Relaxed structures: CdHgZn2S4

In CdHgZn2S4, every S atom was replaced by Se or Te. Each began in the structure of CdHgZn2S4, and the atoms and the lattice relaxed within its symmetry.

CdHgZn2S4 (P-42m), relaxed in r2SCAN (our DFT code):
{"group": "P-42m", "cell": {"a": 5.595, "c": 5.732}, "sites": [["Cd", "1a", 0, 0, 0], ["Hg", "1d", 0.5, 0.5, 0], ["S", "4n", 0.2483, 0.2483, 0.722], ["Zn", "2f", 0, 0.5, 0.5]]}

CdHgZn2S4 (P-42m), relaxed in PBEsol (our DFT code):
{"group": "P-42m", "cell": {"a": 5.559, "c": 5.677}, "sites": [["Cd", "1a", 0, 0, 0], ["Hg", "1d", 0.5, 0.5, 0], ["S", "4n", 0.2484, 0.2484, 0.7227], ["Zn", "2f", 0, 0.5, 0.5]]}

CdHgZn2S4 (P-42m), relaxed in SG4 (VASP):
{"group": "P-42m", "cell": {"a": 5.563, "c": 5.68}, "sites": [["Cd", "1a", 0, 0, 0], ["Hg", "1d", 0.5, 0.5, 0], ["S", "4n", 0.2485, 0.2485, 0.7222], ["Zn", "2f", 0, 0.5, 0.5]]}

CdHgZn2Se4 (P-42m), relaxed in r2SCAN (our DFT code):
{"group": "P-42m", "cell": {"a": 5.869, "c": 5.985}, "sites": [["Cd", "1a", 0, 0, 0], ["Hg", "1d", 0.5, 0.5, 0], ["Se", "4n", 0.2484, 0.2484, 0.7244], ["Zn", "2f", 0, 0.5, 0.5]]}

CdHgZn2Se4 (P-42m), relaxed in SG4 (VASP):
{"group": "P-42m", "cell": {"a": 5.839, "c": 5.94}, "sites": [["Cd", "1a", 0, 0, 0], ["Hg", "1d", 0.5, 0.5, 0], ["Se", "4n", 0.2485, 0.2485, 0.7246], ["Zn", "2f", 0, 0.5, 0.5]]}

CdHgZn2Te4 (P-42m), relaxed in r2SCAN (our DFT code):
{"group": "P-42m", "cell": {"a": 6.311, "c": 6.39}, "sites": [["Cd", "1a", 0, 0, 0], ["Hg", "1d", 0.5, 0.5, 0], ["Te", "4n", 0.2492, 0.2492, 0.7289], ["Zn", "2f", 0, 0.5, 0.5]]}

CdHgZn2Te4 (P-42m), relaxed in PBEsol (our DFT code):
{"group": "P-42m", "cell": {"a": 6.259, "c": 6.324}, "sites": [["Cd", "1a", 0, 0, 0], ["Hg", "1d", 0.5, 0.5, 0], ["Te", "4n", 0.2492, 0.2492, 0.7293], ["Zn", "2f", 0, 0.5, 0.5]]}

CdHgZn2Te4 (P-42m), relaxed in SG4 (VASP):
{"group": "P-42m", "cell": {"a": 6.259, "c": 6.326}, "sites": [["Cd", "1a", 0, 0, 0], ["Hg", "1d", 0.5, 0.5, 0], ["Te", "4n", 0.2493, 0.2493, 0.7289], ["Zn", "2f", 0, 0.5, 0.5]]}

CdHgZn2Se4 (P-42m), held on the lattice of CdHgZn2S4, relaxed in r2SCAN (our DFT code):
{"group": "P-42m", "cell": {"a": 5.595, "c": 5.732}, "sites": [["Cd", "1a", 0, 0, 0], ["Hg", "1d", 0.5, 0.5, 0], ["Se", "4n", 0.2481, 0.2481, 0.723], ["Zn", "2f", 0, 0.5, 0.5]]}

CdHgZn2Se4 (P-42m), held on the lattice of CdHgZn2S4, relaxed in PBEsol (our DFT code):
{"group": "P-42m", "cell": {"a": 5.559, "c": 5.677}, "sites": [["Cd", "1a", 0, 0, 0], ["Hg", "1d", 0.5, 0.5, 0], ["Se", "4n", 0.2481, 0.2481, 0.7233], ["Zn", "2f", 0, 0.5, 0.5]]}

CdHgZn2Se4 (P-42m), held on the lattice of CdHgZn2S4, relaxed in SG4 (VASP):
{"group": "P-42m", "cell": {"a": 5.563, "c": 5.68}, "sites": [["Cd", "1a", 0, 0, 0], ["Hg", "1d", 0.5, 0.5, 0], ["Se", "4n", 0.2481, 0.2481, 0.7228], ["Zn", "2f", 0, 0.5, 0.5]]}
